Relaxed structures: In2Al5P4As3

One point defect at a time was put into In2Al5P4As3: P-on-Al antisite (site 1 of 5); As vacancy (site 3 of 3); In vacancy (site 2 of 2). The perfect cell has 42 atoms. Its lattice was held, and the atoms relaxed.

A neutral P-on-Al antisite (site 1 of 5) in In2Al5P4As3 (R3m), 42-atom cell, relaxed in r2SCAN:
42
Lattice="0 6.9467 0 6.016 3.4733 0 -2.0053 -1.1578 -23.0678" pbc="T T T"
Al 0 2.315 -22.958
Al 2.005 5.789 -22.958
P 4.011 2.316 -20.746
P 0 2.316 -20.597
P 2.006 5.789 -20.597
Al 0.004 0.003 -19.929
Al 2.002 3.476 -19.929
Al 4.011 6.942 -19.929
As -0.019 -0.011 -17.484
As 2.024 3.462 -17.484
As 4.011 6.969 -17.484
In 1.992 1.15 -16.396
In 0.013 4.624 -16.397
In 4.011 4.646 -16.397
P 2.002 1.156 -13.836
P 0.004 4.629 -13.836
P 4.011 4.635 -13.836
Al 0 2.316 -13.098
Al 4.011 2.316 -13.107
Al 2.006 5.789 -13.098
P 0 2.316 -10.716
P 4.01 2.315 -10.723
P 2.005 5.789 -10.716
Al -0.001 -0.001 -9.975
Al 2.006 3.473 -9.973
Al 4.01 6.947 -9.973
As 0 0 -7.511
As 2.006 3.473 -7.507
As 4.011 6.947 -7.507
Al 2.004 1.157 -6.677
Al 0 4.633 -6.677
Al 4.012 4.631 -6.677
As 2.002 1.156 -4.234
As 0 4.634 -4.234
As 4.013 4.63 -4.234
In 0 2.318 -3.146
In 4.008 2.314 -3.147
In 2.008 5.787 -3.146
P 3.916 2.261 -0.597
P 0 2.424 -0.596
P 2.099 5.735 -0.596
P 0 0 -0.001

A neutral P-on-Al antisite (site 1 of 5) in In2Al5P4As3 (R3m), 42-atom cell, relaxed in PBEsol:
42
Lattice="0 6.9338 0 6.0048 3.4669 0 -2.0016 -1.1556 -23.0036" pbc="T T T"
Al 0 2.311 -22.892
Al 2.001 5.778 -22.892
P 4.004 2.312 -20.706
P 0.001 2.312 -20.536
P 2.002 5.779 -20.536
Al -0.001 0 -19.886
Al 2.003 3.467 -19.886
Al 4.004 6.935 -19.886
As -0.022 -0.013 -17.439
As 2.024 3.454 -17.439
As 4.003 6.959 -17.439
In 1.987 1.147 -16.353
In 0.015 4.614 -16.354
In 4.003 4.64 -16.354
P 1.998 1.153 -13.804
P 0.005 4.62 -13.804
P 4.004 4.628 -13.804
Al 0 2.312 -13.07
Al 4.003 2.311 -13.082
Al 2.002 5.778 -13.07
P 0 2.311 -10.69
P 4.003 2.311 -10.698
P 2.001 5.778 -10.69
Al -0.001 -0.001 -9.954
Al 2.002 3.466 -9.953
Al 4.003 6.935 -9.953
As -0.001 0 -7.488
As 2.002 3.466 -7.486
As 4.003 6.934 -7.486
Al 2.001 1.155 -6.653
Al 0 4.623 -6.653
Al 4.003 4.623 -6.653
As 1.999 1.154 -4.207
As 0 4.624 -4.207
As 4.005 4.622 -4.207
In 0 2.312 -3.121
In 4.002 2.311 -3.122
In 2.002 5.778 -3.121
P 3.932 2.27 -0.58
P 0 2.392 -0.579
P 2.072 5.738 -0.579
P 0 0 -0.013

A neutral As vacancy (site 3 of 3) in In2Al5P4As3 (R3m), 42-atom cell, spin-polarized, relaxed in r2SCAN:
41
Lattice="0 6.9467 0 6.016 3.4733 0 -2.0053 -1.1578 -23.0678" pbc="T T T"
Al 1.955 5.76 -22.97
Al -0.057 2.292 -22.93
Al 3.962 9.224 -22.93
P 1.919 5.739 -20.591
P -0.07 2.283 -20.523
P 3.947 9.218 -20.523
Al 3.899 6.882 -19.874
Al 1.943 3.448 -19.79
Al -0.053 6.906 -19.79
As 2.028 3.546 -17.347
As 0.074 6.93 -17.347
In 4.112 5.067 -16.517
In 2.433 7.975 -16.517
In -0.318 4.447 -16.371
P 4.062 4.685 -13.909
P 2.078 8.122 -13.909
P 0.044 4.657 -13.819
Al 0.05 2.335 -13.148
Al 4.053 2.349 -13.148
Al 2.07 5.826 -13.147
P 0.04 2.324 -10.754
P 4.038 2.346 -10.754
P 2.036 5.807 -10.754
Al 2.033 3.492 -10.01
Al 0.03 6.961 -10.01
Al 4.043 6.965 -10.027
As 2.014 3.48 -7.535
As 0.01 6.95 -7.535
As 4.022 6.953 -7.548
Al 0.005 4.634 -6.709
Al 4.019 4.637 -6.714
Al 2.015 8.108 -6.714
As -0.025 4.617 -4.256
As 3.993 4.624 -4.26
As 1.991 8.093 -4.26
In -0.016 2.299 -3.173
In 3.988 2.31 -3.173
In 1.98 5.774 -3.181
P -0.044 2.282 -0.601
P 3.959 2.294 -0.601
P 1.952 5.758 -0.611

A neutral As vacancy (site 3 of 3) in In2Al5P4As3 (R3m), 42-atom cell, spin-polarized, relaxed in PBEsol:
41
Lattice="0 6.9338 0 6.0048 3.4669 0 -2.0016 -1.1556 -23.0036" pbc="T T T"
Al -0.012 2.315 -22.863
Al 2.007 5.781 -22.868
Al 4.001 9.233 -22.863
P 0.001 2.304 -20.459
P 3.998 2.316 -20.459
P 1.987 5.77 -20.467
Al 3.994 6.928 -19.908
Al 1.996 3.465 -19.679
Al -0.004 6.93 -19.679
As 2.002 3.478 -17.25
As 0.01 6.929 -17.25
In 4.017 5.072 -16.453
In 2.398 7.877 -16.453
In -0.388 4.399 -16.436
P -0.015 4.614 -13.859
P 4.007 4.646 -13.87
P 2.023 8.081 -13.87
Al 0.002 2.312 -13.139
Al 4.005 2.312 -13.139
Al 2.008 5.782 -13.141
P 0.01 2.306 -10.742
P 4.004 2.323 -10.742
P 1.995 5.774 -10.743
Al 2.002 3.468 -10.002
Al 0.001 6.934 -10.002
Al 4.005 6.935 -10.024
As 2.001 3.468 -7.521
As 0 6.933 -7.521
As 4.004 6.934 -7.537
Al -0.002 4.621 -6.691
Al 4.003 4.625 -6.697
Al 2.004 8.088 -6.697
As -0.002 4.621 -4.229
As 4.002 4.624 -4.237
As 2.002 8.088 -4.237
In 0 2.306 -3.151
In 3.999 2.313 -3.151
In 2.002 5.778 -3.151
P -0.002 2.304 -0.585
P 3.996 2.314 -0.585
P 2.003 5.779 -0.586

A neutral In vacancy (site 2 of 2) in In2Al5P4As3 (R3m), 42-atom cell, spin-polarized, relaxed in r2SCAN:
41
Lattice="0 6.9467 0 6.016 3.4733 0 -2.0053 -1.1578 -23.0678" pbc="T T T"
Al 0.01 2.321 -22.921
Al 1.995 5.795 -22.922
Al 4.011 9.251 -22.922
P 1.985 5.801 -20.55
P 4.011 9.238 -20.55
P 0.021 2.328 -20.549
Al -0.032 0.019 -19.776
Al 2.039 3.493 -19.777
Al 4.011 6.909 -19.776
As -0.377 0.215 -17.324
As 2.38 3.69 -17.325
As 4.009 6.513 -17.324
In 2.005 1.157 -16.531
In -0.001 4.631 -16.531
P 2.005 1.158 -13.918
P 0 4.631 -13.918
P 4.011 4.631 -13.735
Al 0.032 2.334 -13.182
Al 1.974 5.807 -13.183
Al 4.011 9.226 -13.183
P 0 2.316 -10.773
P 4.011 2.316 -10.775
P 2.006 5.789 -10.775
Al -0.001 0.001 -10.043
Al 2.008 3.475 -10.043
Al 4.011 6.945 -10.043
As 2.006 3.474 -7.562
As 0 6.945 -7.562
As 4.01 6.948 -7.562
Al 2.004 1.159 -6.734
Al 0 4.629 -6.734
Al 4.012 4.632 -6.735
As 2.001 1.161 -4.277
As 0 4.626 -4.277
As 4.015 4.634 -4.278
In 4.011 2.316 -3.164
In 2.005 5.789 -3.164
In 0 2.316 -3.141
P 0 2.315 -0.588
P 4.01 2.316 -0.616
P 2.005 5.789 -0.616

A neutral In vacancy (site 2 of 2) in In2Al5P4As3 (R3m), 42-atom cell, spin-polarized, relaxed in PBEsol (doubtful):
41
Lattice="0 6.9338 0 6.0048 3.4669 0 -2.0016 -1.1556 -23.0036" pbc="T T T"
Al 0.013 2.319 -22.838
Al 1.988 5.786 -22.838
Al 4.003 9.23 -22.838
P 0.026 2.326 -20.463
P 1.974 5.794 -20.463
P 4.003 9.214 -20.463
Al -0.04 0.023 -19.692
Al 2.04 3.489 -19.692
Al 4.003 6.888 -19.692
As -0.434 0.249 -17.237
As 2.438 3.719 -17.239
As 4.002 6.433 -17.237
In 2.001 1.157 -16.432
In 0.001 4.622 -16.432
P 2.002 1.156 -13.856
P 0.001 4.623 -13.856
P 4.004 4.623 -13.932
Al -0.036 2.291 -13.186
Al 4.004 2.354 -13.187
Al 2.039 5.758 -13.187
P 0 2.311 -10.767
P 4.003 2.312 -10.768
P 2.002 5.778 -10.768
Al -0.002 0.001 -10.054
Al 2.005 3.469 -10.055
Al 4.003 6.931 -10.054
As 2.003 3.467 -7.558
As 0.001 6.932 -7.558
As 4.002 6.935 -7.558
Al 1.999 1.157 -6.729
Al 0 4.62 -6.729
Al 4.006 4.624 -6.731
As 1.993 1.16 -4.257
As -0.001 4.614 -4.257
As 4.01 4.627 -4.26
In -0.001 2.311 -3.107
In 4.003 2.311 -3.14
In 2.001 5.778 -3.14
P -0.001 2.311 -0.558
P 4.003 2.311 -0.599
P 2.001 5.778 -0.599
